Relaxed structures: SrRuTeO6

In SrRuTeO6, a fraction x of the Sr atoms was replaced by Ba. Every composition used one cell of 18 atoms with 2 of these sites, and the atoms and the lattice relaxed.

SrRuTeO6 (P312), spin-polarized, relaxed in r2SCAN+rVV10:
{"group": "P312", "cell": {"a": 5.232, "c": 5.308}, "sites": [["O", "6l", 0.3265, 0.0428, 0.7056], ["Ru", "1f", "2/3", "1/3", 0.5], ["Sr", "1c", "1/3", "2/3", 0], ["Te", "1b", 0, 0, 0.5]]}

SrRuTeO6 (P312), spin-polarized, relaxed in HISS:
{"group": "P312", "cell": {"a": 5.193, "c": 5.359}, "sites": [["O", "6l", 0.0507, 0.3434, 0.6987], ["Ru", "1b", 0, 0, 0.5], ["Sr", "1e", "2/3", "1/3", 0], ["Te", "1d", "1/3", "2/3", 0.5]]}

BaSrRu2Te2O12 (C2), spin-polarized, relaxed in PBEsol:
{"group": "C2", "cell": {"a": 12.235, "b": 9.103, "c": 5.257, "beta": 115.35}, "sites": [["Ba", "2a", 0, 0.9977, 0], ["O", "4c", 0.1499, 0.5007, 0.2772], ["O", "4c", 0.1501, 0.1907, 0.3419], ["O", "4c", 0.1508, 0.3133, 0.8363], ["O", "4c", 0.1513, 0.8082, 0.3446], ["O", "4c", 0.1519, 0.6874, 0.84], ["O", "4c", 0.1522, 0.9998, 0.7687], ["Ru", "4c", 0.2494, 0.6667, 0.2508], ["Sr", "2b", 0, 0.502, 0.5], ["Te", "4c", 0.2479, 0.3333, 0.2473]]}

BaSrRu2Te2O12 (C2), spin-polarized, relaxed in r2SCAN:
{"group": "C2", "cell": {"a": 12.304, "b": 9.112, "c": 5.26, "beta": 115.26}, "sites": [["Ba", "2a", 0, 0.9979, 0], ["O", "4c", 0.1497, 0.1964, 0.3404], ["O", "4c", 0.1507, 0.4977, 0.2731], ["O", "4c", 0.151, 0.313, 0.8456], ["O", "4c", 0.1515, 0.8065, 0.3517], ["O", "4c", 0.1518, 0.9955, 0.7619], ["O", "4c", 0.1529, 0.6909, 0.8365], ["Ru", "4c", 0.2499, 0.6666, 0.2514], ["Sr", "2b", 0, 0.5021, 0.5], ["Te", "4c", 0.2483, 0.3334, 0.2482]]}

BaSrRu2Te2O12 (C2), spin-polarized, relaxed in r2SCAN+rVV10:
{"group": "C2", "cell": {"a": 12.203, "b": 9.096, "c": 5.25, "beta": 115.46}, "sites": [["Ba", "2a", 0, 0.9979, 0], ["O", "4c", 0.1484, 0.1969, 0.3397], ["O", "4c", 0.15, 0.498, 0.2726], ["O", "4c", 0.1501, 0.3133, 0.8444], ["O", "4c", 0.1505, 0.806, 0.3506], ["O", "4c", 0.1505, 0.9954, 0.7598], ["O", "4c", 0.1522, 0.6904, 0.8356], ["Ru", "4c", 0.25, 0.1666, 0.7482], ["Sr", "2b", 0, 0.5022, 0.5], ["Te", "4c", 0.2484, 0.3334, 0.2482]]}

BaSrRu2Te2O12 (C2), spin-polarized, relaxed in HISS:
{"group": "C2", "cell": {"a": 12.283, "b": 9.025, "c": 5.21, "beta": 115.02}, "sites": [["Ba", "2a", 0, 0.9984, 0], ["O", "4c", 0.1526, 0.4957, 0.2748], ["O", "4c", 0.1529, 0.1956, 0.3401], ["O", "4c", 0.1531, 0.3129, 0.8507], ["O", "4c", 0.1545, 0.8091, 0.3555], ["O", "4c", 0.1547, 0.6923, 0.8363], ["O", "4c", 0.155, 0.9944, 0.7677], ["Ru", "4c", 0.2496, 0.6666, 0.2502], ["Sr", "2b", 0, 0.5014, 0.5], ["Te", "4c", 0.2483, 0.3333, 0.2486]]}

BaRuTeO6 (P312), spin-polarized, relaxed in HSE06:
{"group": "P312", "cell": {"a": 5.251, "c": 5.764}, "sites": [["Ba", "1c", "1/3", "2/3", 0], ["O", "6l", 0.3411, 0.0576, 0.3106], ["Ru", "1b", 0, 0, 0.5], ["Te", "1f", "2/3", "1/3", 0.5]]}

BaRuTeO6 (started in P312), spin-polarized, relaxed in PBEsol:
{"group": "C2", "cell": {"a": 5.269, "b": 9.129, "c": 5.706, "beta": 90.02}, "sites": [["Ba", "2a", 0, 0, 0], ["O", "4c", 0.1164, 0.5, 0.3064], ["O", "4c", 0.1916, 0.8083, 0.3065], ["O", "4c", 0.1917, 0.1916, 0.3065], ["Ru", "2b", 0, 0.3334, 0.5], ["Te", "2b", 0, "2/3", 0.5]]}

BaRuTeO6 (P312), spin-polarized, relaxed in r2SCAN:
{"group": "P312", "cell": {"a": 5.273, "c": 5.76}, "sites": [["Ba", "1c", "1/3", "2/3", 0], ["O", "6l", 0.3399, 0.057, 0.3084], ["Ru", "1b", 0, 0, 0.5], ["Te", "1f", "2/3", "1/3", 0.5]]}

BaRuTeO6 (P312), spin-polarized, relaxed in r2SCAN+rVV10:
{"group": "P312", "cell": {"a": 5.262, "c": 5.709}, "sites": [["Ba", "1a", 0, 0, 0], ["O", "6l", 0.3904, 0.0064, 0.6935], ["Ru", "1d", "1/3", "2/3", 0.5], ["Te", "1f", "2/3", "1/3", 0.5]]}

BaRuTeO6 (started in P312), spin-polarized, relaxed in HISS:
{"group": "C2", "cell": {"a": 5.222, "b": 9.048, "c": 5.753, "beta": 90.02}, "sites": [["Ba", "2a", 0, 0, 0], ["O", "4c", 0.1142, 0.5049, 0.3131], ["O", "4c", 0.1854, 0.8047, 0.3131], ["O", "4c", 0.2001, 0.1904, 0.3131], ["Ru", "2b", 0, 0.3334, 0.5], ["Te", "2b", 0, 0.6667, 0.5]]}
